Computed properties of Na3RbF4 (Cmmm)

This crystal was built from Cs3RbF4 (Cmmm; itself made from CsF by substitution) by replacing Cs by Na.

GPAW relaxed the cell in PBE, with GPAW's PBE PAW data sets, plane waves to 600 eV, Gaussian smearing of 0.02 eV. That geometry also served for the hybrid HSE06@PBE (GPAW). A copy was also relaxed with the machine-learned potential PET-MAD-S 1.6.

Computing times, on virtual CPUs of a shared server
Method | k-points | One run
PBE (GPAW) | 4×4×7 | 98 s on 2 CPUs
HSE06@PBE (GPAW) | 3×3×4 | 2.4 min on 2 CPUs
PET-MAD-S 1.6 | n/a | under 1 s on 1 CPU
One run is the wall time to compute the 8-atom cell from scratch, at fixed geometry with those k-points, plus any analysis of its bands, orbitals and charges, which differs between methods.

Orthorhombic, Cmmm (No. 65), with a = 7.129 Å, b = 10.055 Å, c = 3.516 Å
F 4i (0, 0.2645, 0), 4h (0.282, 0, 1/2)
Rb 2a (0, 0, 0)
Na 4f (1/4, 1/4, 1/2), 2b (0, 1/2, 0)

Rb has 6 F at 2.66 to 2.67 Å; Na has 6 F at 2.35 to 2.52 Å.

Band gap (eV): PBE gives 5.38, HSE06@PBE gives 7.47
Formation energy (eV/atom): PBE gives −2.610, PET-MAD-S 1.6 gives −2.858
Volume per atom (Å³): PBE gives 15.75, PET-MAD-S 1.6 gives 14.87
Bulk modulus (GPa): PBE gives 37, PET-MAD-S 1.6 gives 42
Shear modulus (GPa): PBE gives 11, PET-MAD-S 1.6 gives 16

In PBE the gap is nearly direct; the valence edge is mainly F p; the conduction edge is mainly Na s and F s.

At 0 K, PET-MAD-S 1.6 finds no imaginary vibration in a supercell of 16 atoms.